Relaxed structures: SiC

In SiC, one Si atom in 20 (site 3 of 5) was replaced by Sn or Bi. All runs used one cell of 40 atoms, in which the atoms and the lattice relaxed.

SiC (R3m), relaxed in r2SCAN+SOC:
{"group": "R3m", "cell": {"a": 3.078, "c": 37.774}, "sites": [["C", "3a", 0, 0, 0.05], ["C", "3a", 0, 0, 0.1834], ["C", "3a", 0, 0, 0.3168], ["C", "3a", 0, 0, 0.5836], ["C", "3a", 0, 0, 0.7835], ["Si", "3a", 0, 0, 0], ["Si", "3a", 0, 0, 0.1334], ["Si", "3a", 0, 0, 0.2668], ["Si", "3a", 0, 0, 0.5334], ["Si", "3a", 0, 0, 0.7334]]}

SiC (R3m), relaxed in PBE0:
{"group": "R3m", "cell": {"a": 3.073, "c": 37.698}, "sites": [["C", "3a", 0, 0, 0.05], ["C", "3a", 0, 0, 0.1834], ["C", "3a", 0, 0, 0.3168], ["C", "3a", 0, 0, 0.5836], ["C", "3a", 0, 0, 0.7835], ["Si", "3a", 0, 0, 0], ["Si", "3a", 0, 0, 0.1334], ["Si", "3a", 0, 0, 0.2667], ["Si", "3a", 0, 0, 0.5334], ["Si", "3a", 0, 0, 0.7334]]}

Sn substituting for Si (site 3 of 5) in SiC (R3m), 1 in 20, relaxed in r2SCAN:
{"group": "R3m", "cell": {"a": 6.205, "c": 38.095}, "sites": [["C", "3a", 0, 0, 0.0499], ["C", "3a", 0, 0, 0.1834], ["C", "3a", 0, 0, 0.3227], ["C", "3a", 0, 0, 0.5832], ["C", "3a", 0, 0, 0.784], ["C", "9b", 0.0002, 0.5001, 0.3167], ["C", "9b", 0.0007, 0.5003, 0.7834], ["C", "9b", 0.0015, 0.5007, 0.1825], ["C", "9b", 0.0256, 0.5128, 0.5816], ["C", "9b", 0.1683, 0.3367, 0.3843], ["Si", "3a", 0, 0, 0.1334], ["Si", "3a", 0, 0, 0.5329], ["Si", "3a", 0, 0, 0.7345], ["Si", "3a", 0, 0, 0.9999], ["Si", "9b", 0.0007, 0.5004, 0.7335], ["Si", "9b", 0.0008, 0.5004, 0.1331], ["Si", "9b", 0.0041, 0.502, 0.5324], ["Si", "9b", 0.1677, 0.3355, 0.5995], ["Si", "9b", 0.1685, 0.337, 0.3347], ["Sn", "3a", 0, 0, 0.2676]]}

Sn substituting for Si (site 3 of 5) in SiC (R3m), 1 in 20, relaxed in PBEsol:
{"group": "R3m", "cell": {"a": 6.204, "c": 38.089}, "sites": [["C", "3a", 0, 0, 0.0832], ["C", "3a", 0, 0, 0.2841], ["C", "3a", 0, 0, 0.5499], ["C", "3a", 0, 0, 0.6834], ["C", "3a", 0, 0, 0.8228], ["C", "9b", 0.0003, 0.5001, 0.8166], ["C", "9b", 0.0007, 0.5004, 0.2834], ["C", "9b", 0.0017, 0.5008, 0.6825], ["C", "9b", 0.0255, 0.5127, 0.0815], ["C", "9b", 0.1684, 0.3367, 0.8843], ["Si", "3a", 0, 0, 0.0329], ["Si", "3a", 0, 0, 0.2346], ["Si", "3a", 0, 0, 0.4999], ["Si", "3a", 0, 0, 0.6334], ["Si", "9b", 0.0007, 0.5004, 0.2335], ["Si", "9b", 0.0009, 0.5005, 0.633], ["Si", "9b", 0.004, 0.502, 0.0323], ["Si", "9b", 0.1676, 0.3351, 0.0996], ["Si", "9b", 0.1687, 0.3375, 0.8347], ["Sn", "3a", 0, 0, 0.7677]]}

Sn substituting for Si (site 3 of 5) in SiC (R3m), 1 in 20, relaxed in r2SCAN+SOC:
{"group": "R3m", "cell": {"a": 6.205, "c": 38.094}, "sites": [["C", "3a", 0, 0, 0.0832], ["C", "3a", 0, 0, 0.284], ["C", "3a", 0, 0, 0.5499], ["C", "3a", 0, 0, 0.6834], ["C", "3a", 0, 0, 0.8227], ["C", "9b", 0.0002, 0.5001, 0.8167], ["C", "9b", 0.0007, 0.5003, 0.2834], ["C", "9b", 0.0015, 0.5007, 0.6825], ["C", "9b", 0.0255, 0.5128, 0.0816], ["C", "9b", 0.1683, 0.3366, 0.8843], ["Si", "3a", 0, 0, 0.0329], ["Si", "3a", 0, 0, 0.2345], ["Si", "3a", 0, 0, 0.4999], ["Si", "3a", 0, 0, 0.6334], ["Si", "9b", 0.0007, 0.5004, 0.2335], ["Si", "9b", 0.0008, 0.5004, 0.6331], ["Si", "9b", 0.0041, 0.502, 0.0324], ["Si", "9b", 0.1677, 0.3355, 0.0995], ["Si", "9b", 0.1685, 0.337, 0.8347], ["Sn", "3a", 0, 0, 0.7676]]}

Sn substituting for Si (site 3 of 5) in SiC (R3m), 1 in 20, relaxed in HSE06:
{"group": "R3m", "cell": {"a": 6.194, "c": 38.02}, "sites": [["C", "3a", 0, 0, 0.216], ["C", "3a", 0, 0, 0.4168], ["C", "3a", 0, 0, 0.6774], ["C", "3a", 0, 0, 0.8166], ["C", "3a", 0, 0, 0.9501], ["C", "9b", 0.0033, 0.5017, 0.9491], ["C", "9b", 0.1668, 0.3336, 0.0167], ["C", "9b", 0.167, 0.334, 0.5499], ["C", "9b", 0.1674, 0.3349, 0.1508], ["C", "9b", 0.1792, 0.3585, 0.7518], ["Si", "3a", 0, 0, 0.0001], ["Si", "3a", 0, 0, 0.2655], ["Si", "3a", 0, 0, 0.4671], ["Si", "3a", 0, 0, 0.8666], ["Si", "9b", 0.0021, 0.501, 0.7338], ["Si", "9b", 0.0038, 0.5019, 0.9986], ["Si", "9b", 0.167, 0.3341, 0.5998], ["Si", "9b", 0.1671, 0.3342, 0.2003], ["Si", "9b", 0.1687, 0.3374, 0.801], ["Sn", "3a", 0, 0, 0.7324]]}

Sn substituting for Si (site 3 of 5) in SiC (R3m), 1 in 20, relaxed in PBE0:
{"group": "R3m", "cell": {"a": 6.193, "c": 38.013}, "sites": [["C", "3a", 0, 0, 0.216], ["C", "3a", 0, 0, 0.4168], ["C", "3a", 0, 0, 0.6774], ["C", "3a", 0, 0, 0.8166], ["C", "3a", 0, 0, 0.9501], ["C", "9b", 0.0033, 0.5017, 0.9491], ["C", "9b", 0.1668, 0.3336, 0.0167], ["C", "9b", 0.167, 0.334, 0.5499], ["C", "9b", 0.1674, 0.3349, 0.1508], ["C", "9b", 0.1792, 0.3584, 0.7517], ["Si", "3a", 0, 0, 0.0001], ["Si", "3a", 0, 0, 0.2655], ["Si", "3a", 0, 0, 0.4671], ["Si", "3a", 0, 0, 0.8666], ["Si", "9b", 0.0021, 0.5011, 0.7338], ["Si", "9b", 0.0038, 0.5019, 0.9986], ["Si", "9b", 0.167, 0.3341, 0.5998], ["Si", "9b", 0.1671, 0.3342, 0.2003], ["Si", "9b", 0.1687, 0.3374, 0.8009], ["Sn", "3a", 0, 0, 0.7324]]}

Bi substituting for Si (site 3 of 5) in SiC (R3m), 1 in 20, relaxed in r2SCAN:
{"group": "R3m", "cell": {"a": 6.224, "c": 38.235}, "sites": [["Bi", "3a", 0, 0, 0.2683], ["C", "3a", 0, 0, 0.0499], ["C", "3a", 0, 0, 0.1836], ["C", "3a", 0, 0, 0.3254], ["C", "3a", 0, 0, 0.5828], ["C", "3a", 0, 0, 0.7842], ["C", "9b", 0.0011, 0.5005, 0.7833], ["C", "9b", 0.0023, 0.5012, 0.1821], ["C", "9b", 0.0371, 0.5185, 0.5806], ["C", "9b", 0.1667, 0.3335, 0.65], ["C", "9b", 0.1689, 0.3378, 0.3846], ["Si", "3a", 0, 0, 0.0001], ["Si", "3a", 0, 0, 0.1332], ["Si", "3a", 0, 0, 0.5324], ["Si", "3a", 0, 0, 0.7349], ["Si", "9b", 0.0012, 0.5006, 0.7335], ["Si", "9b", 0.0015, 0.5007, 0.1328], ["Si", "9b", 0.0069, 0.5035, 0.5316], ["Si", "9b", 0.1668, 0.3336, 0.5998], ["Si", "9b", 0.1703, 0.3406, 0.3355]]}

Bi substituting for Si (site 3 of 5) in SiC (R3m), 1 in 20, relaxed in PBEsol:
{"group": "R3m", "cell": {"a": 6.223, "c": 38.194}, "sites": [["Bi", "3a", 0, 0, 0.7317], ["C", "3a", 0, 0, 0.2158], ["C", "3a", 0, 0, 0.4171], ["C", "3a", 0, 0, 0.6749], ["C", "3a", 0, 0, 0.8164], ["C", "3a", 0, 0, 0.9501], ["C", "9b", 0.0002, 0.5001, 0.6833], ["C", "9b", 0.0042, 0.5021, 0.9487], ["C", "9b", 0.1672, 0.3345, 0.5501], ["C", "9b", 0.1679, 0.3358, 0.1512], ["C", "9b", 0.185, 0.3701, 0.7526], ["Si", "3a", 0, 0, 0.2651], ["Si", "3a", 0, 0, 0.4675], ["Si", "3a", 0, 0, 0.8668], ["Si", "3a", 0, 0, 0.9999], ["Si", "9b", 0.0077, 0.5039, 0.9979], ["Si", "9b", 0.1669, 0.3339, 0.0667], ["Si", "9b", 0.1674, 0.3347, 0.5999], ["Si", "9b", 0.1675, 0.3349, 0.2006], ["Si", "9b", 0.17, 0.34, 0.8018]]}

Bi substituting for Si (site 3 of 5) in SiC (R3m), 1 in 20, relaxed in r2SCAN+SOC:
{"group": "R3m", "cell": {"a": 6.224, "c": 38.228}, "sites": [["Bi", "3a", 0, 0, 0.2683], ["C", "3a", 0, 0, 0.0499], ["C", "3a", 0, 0, 0.1836], ["C", "3a", 0, 0, 0.3253], ["C", "3a", 0, 0, 0.5828], ["C", "3a", 0, 0, 0.7842], ["C", "9b", 0.0011, 0.5005, 0.7833], ["C", "9b", 0.0023, 0.5012, 0.1821], ["C", "9b", 0.0371, 0.5186, 0.5807], ["C", "9b", 0.1667, 0.3335, 0.65], ["C", "9b", 0.1688, 0.3377, 0.3846], ["Si", "3a", 0, 0, 0.0001], ["Si", "3a", 0, 0, 0.1332], ["Si", "3a", 0, 0, 0.5324], ["Si", "3a", 0, 0, 0.7349], ["Si", "9b", 0.0013, 0.5006, 0.7335], ["Si", "9b", 0.0015, 0.5007, 0.1328], ["Si", "9b", 0.0069, 0.5034, 0.5316], ["Si", "9b", 0.1667, 0.3335, 0.5998], ["Si", "9b", 0.1703, 0.3406, 0.3355]]}
